Relaxed structures: LiCl

The crystal structure of LiCl was changed from I4/mmm to zinc blende, rocksalt or CsCl type. The composition was held, and the atoms and the lattice relaxed within each structure's symmetry.

LiCl (I4/mmm), unstable to distortion according to a learned potential, relaxed in LDA (ABINIT):
{"group": "I4/mmm", "cell": {"a": 3.408, "c": 12.772}, "sites": [["Cl", "4e", 0, 0, 0.3545], ["Li", "4e", 0, 0, 0.1666]]}

LiCl (I4/mmm), unstable to distortion according to a learned potential, relaxed in r2SCAN+D4 (VASP):
{"group": "I4/mmm", "cell": {"a": 3.478, "c": 13.19}, "sites": [["Cl", "4e", 0, 0, 0.3528], ["Li", "4e", 0, 0, 0.1672]]}

LiCl (I4/mmm), unstable to distortion according to a learned potential, relaxed in vdW-DF (SIESTA):
{"group": "I4/mmm", "cell": {"a": 3.594, "c": 13.594}, "sites": [["Cl", "4e", 0, 0, 0.3531], ["Li", "4e", 0, 0, 0.1657]]}

LiCl (F-43m), relaxed in r2SCAN+D3(BJ) (VASP) (doubtful):
{"group": "F-43m", "cell": {"a": 5.403}, "sites": [["Cl", "4d", 0.25, 0.25, 0.75], ["Li", "4a", 0, 0, 0]]}

LiCl (F-43m), relaxed in rev-vdW-DF2 (Quantum ESPRESSO):
{"group": "F-43m", "cell": {"a": 5.474}, "sites": [["Cl", "4d", 0.25, 0.25, 0.75], ["Li", "4a", 0, 0, 0]]}

LiCl (F-43m), relaxed in LDA (ABINIT):
{"group": "F-43m", "cell": {"a": 5.324}, "sites": [["Cl", "4d", 0.25, 0.25, 0.75], ["Li", "4a", 0, 0, 0]]}

LiCl (F-43m), relaxed in r2SCAN+D4 (VASP):
{"group": "F-43m", "cell": {"a": 5.437}, "sites": [["Cl", "4d", 0.25, 0.25, 0.75], ["Li", "4a", 0, 0, 0]]}

LiCl (F-43m), relaxed in vdW-DF (SIESTA):
{"group": "F-43m", "cell": {"a": 5.64}, "sites": [["Cl", "4d", 0.25, 0.25, 0.75], ["Li", "4a", 0, 0, 0]]}

LiCl (Fm-3m), relaxed in r2SCAN+D3(BJ) (VASP) (doubtful):
{"group": "Fm-3m", "cell": {"a": 5.038}, "sites": [["Cl", "4b", 0, 0, 0.5], ["Li", "4a", 0, 0, 0]]}

LiCl (Fm-3m), relaxed in rev-vdW-DF2 (Quantum ESPRESSO):
{"group": "Fm-3m", "cell": {"a": 5.108}, "sites": [["Cl", "4b", 0, 0, 0.5], ["Li", "4a", 0, 0, 0]]}

LiCl (Fm-3m), relaxed in r2SCAN+D4 (VASP):
{"group": "Fm-3m", "cell": {"a": 5.061}, "sites": [["Cl", "4b", 0, 0, 0.5], ["Li", "4a", 0, 0, 0]]}

LiCl (Fm-3m), relaxed in vdW-DF (SIESTA):
{"group": "Fm-3m", "cell": {"a": 5.252}, "sites": [["Cl", "4b", 0, 0, 0.5], ["Li", "4a", 0, 0, 0]]}

LiCl (Pm-3m), unstable to distortion according to a learned potential, relaxed in r2SCAN+D3(BJ) (VASP):
{"group": "Pm-3m", "cell": {"a": 3.226}, "sites": [["Cl", "1b", 0.5, 0.5, 0.5], ["Li", "1a", 0, 0, 0]]}

LiCl (Pm-3m), unstable to distortion according to a learned potential, relaxed in rev-vdW-DF2 (Quantum ESPRESSO):
{"group": "Pm-3m", "cell": {"a": 3.259}, "sites": [["Cl", "1b", 0.5, 0.5, 0.5], ["Li", "1a", 0, 0, 0]]}

LiCl (Pm-3m), unstable to distortion according to a learned potential, relaxed in r2SCAN+D4 (VASP):
{"group": "Pm-3m", "cell": {"a": 3.244}, "sites": [["Cl", "1b", 0.5, 0.5, 0.5], ["Li", "1a", 0, 0, 0]]}

LiCl (Pm-3m), unstable to distortion according to a learned potential, relaxed in vdW-DF (SIESTA):
{"group": "Pm-3m", "cell": {"a": 3.348}, "sites": [["Cl", "1b", 0.5, 0.5, 0.5], ["Li", "1a", 0, 0, 0]]}
